Relaxed structures: Au6Si

In Au6Si, every Au atom was replaced by Cu, Pd or Ag. Each began in the structure of Au6Si, and the atoms and the lattice relaxed within its symmetry.

Au6Si (P4/mmm), relaxed in LDA (VASP):
{"group": "P4/mmm", "cell": {"a": 4.125, "c": 6.937}, "sites": [["Au", "1a", 0, 0, 0], ["Au", "1c", 0.5, 0.5, 0], ["Au", "4i", 0, 0.5, 0.2912], ["Si", "1b", 0, 0, 0.5]]}

Au6Si (P4/mmm), relaxed in BEEF-vdW (VASP):
{"group": "P4/mmm", "cell": {"a": 4.278, "c": 7.14}, "sites": [["Au", "1a", 0, 0, 0], ["Au", "1c", 0.5, 0.5, 0], ["Au", "4i", 0, 0.5, 0.2938], ["Si", "1b", 0, 0, 0.5]]}

Au6Si (P4/mmm), relaxed in HSE06 (our DFT code):
{"group": "P4/mmm", "cell": {"a": 4.209, "c": 6.985}, "sites": [["Au", "1a", 0, 0, 0], ["Au", "1c", 0.5, 0.5, 0], ["Au", "4i", 0, 0.5, 0.2928], ["Si", "1b", 0, 0, 0.5]]}

Au6Si (P4/mmm), relaxed in AM05 (SIESTA):
{"group": "P4/mmm", "cell": {"a": 4.186, "c": 6.95}, "sites": [["Au", "1a", 0, 0, 0], ["Au", "1c", 0.5, 0.5, 0], ["Au", "4i", 0, 0.5, 0.2905], ["Si", "1b", 0, 0, 0.5]]}

Cu6Si (P4/mmm), relaxed in PBEsol (our DFT code):
{"group": "P4/mmm", "cell": {"a": 3.972, "c": 5.475}, "sites": [["Cu", "1a", 0, 0, 0], ["Cu", "1c", 0.5, 0.5, 0], ["Cu", "4i", 0, 0.5, 0.2682], ["Si", "1b", 0, 0, 0.5]]}

Cu6Si (P4/mmm), relaxed in LDA (VASP):
{"group": "P4/mmm", "cell": {"a": 3.953, "c": 5.377}, "sites": [["Cu", "1a", 0, 0, 0], ["Cu", "1c", 0.5, 0.5, 0], ["Cu", "4i", 0, 0.5, 0.2663], ["Si", "1b", 0, 0, 0.5]]}

Cu6Si (P4/mmm), relaxed in r2SCAN (our DFT code):
{"group": "P4/mmm", "cell": {"a": 4.017, "c": 5.415}, "sites": [["Cu", "1a", 0, 0, 0], ["Cu", "1c", 0.5, 0.5, 0], ["Cu", "4i", 0, 0.5, 0.2667], ["Si", "1b", 0, 0, 0.5]]}

Pd6Si (P4/mmm), relaxed in LDA (VASP):
{"group": "P4/mmm", "cell": {"a": 3.86, "c": 6.782}, "sites": [["Pd", "1a", 0, 0, 0], ["Pd", "1c", 0.5, 0.5, 0], ["Pd", "4i", 0, 0.5, 0.2922], ["Si", "1b", 0, 0, 0.5]]}

Ag6Si (P4/mmm), relaxed in LDA (VASP):
{"group": "P4/mmm", "cell": {"a": 4.151, "c": 6.721}, "sites": [["Ag", "1a", 0, 0, 0], ["Ag", "1c", 0.5, 0.5, 0], ["Ag", "4i", 0, 0.5, 0.2856], ["Si", "1b", 0, 0, 0.5]]}

Ag6Si (P4/mmm), relaxed in BEEF-vdW (VASP):
{"group": "P4/mmm", "cell": {"a": 4.346, "c": 6.993}, "sites": [["Ag", "1a", 0, 0, 0], ["Ag", "1c", 0.5, 0.5, 0], ["Ag", "4i", 0, 0.5, 0.2885], ["Si", "1b", 0, 0, 0.5]]}

Ag6Si (P4/mmm), relaxed in r2SCAN (our DFT code):
{"group": "P4/mmm", "cell": {"a": 4.264, "c": 6.82}, "sites": [["Ag", "1a", 0, 0, 0], ["Ag", "1c", 0.5, 0.5, 0], ["Ag", "4i", 0, 0.5, 0.2866], ["Si", "1b", 0, 0, 0.5]]}

Ag6Si (P4/mmm), relaxed in HSE06 (our DFT code):
{"group": "P4/mmm", "cell": {"a": 4.283, "c": 6.903}, "sites": [["Ag", "1a", 0, 0, 0], ["Ag", "1c", 0.5, 0.5, 0], ["Ag", "4i", 0, 0.5, 0.2881], ["Si", "1b", 0, 0, 0.5]]}

Ag6Si (P4/mmm), relaxed in AM05 (SIESTA):
{"group": "P4/mmm", "cell": {"a": 4.232, "c": 6.766}, "sites": [["Ag", "1a", 0, 0, 0], ["Ag", "1c", 0.5, 0.5, 0], ["Ag", "4i", 0, 0.5, 0.2856], ["Si", "1b", 0, 0, 0.5]]}

Pd6Si (P4/mmm), held on the lattice of Au6Si, relaxed in PBEsol (our DFT code):
{"group": "P4/mmm", "cell": {"a": 4.155, "c": 6.971}, "sites": [["Pd", "1a", 0, 0, 0], ["Pd", "1c", 0.5, 0.5, 0], ["Pd", "4i", 0, 0.5, 0.2942], ["Si", "1b", 0, 0, 0.5]]}

Pd6Si (P4/mmm), held on the lattice of Au6Si, relaxed in LDA (VASP):
{"group": "P4/mmm", "cell": {"a": 4.125, "c": 6.936}, "sites": [["Pd", "1a", 0, 0, 0], ["Pd", "1c", 0.5, 0.5, 0], ["Pd", "4i", 0, 0.5, 0.2929], ["Si", "1b", 0, 0, 0.5]]}

Pd6Si (P4/mmm), held on the lattice of Au6Si, relaxed in r2SCAN (our DFT code):
{"group": "P4/mmm", "cell": {"a": 4.193, "c": 7.026}, "sites": [["Pd", "1a", 0, 0, 0], ["Pd", "1c", 0.5, 0.5, 0], ["Pd", "4i", 0, 0.5, 0.2965], ["Si", "1b", 0, 0, 0.5]]}
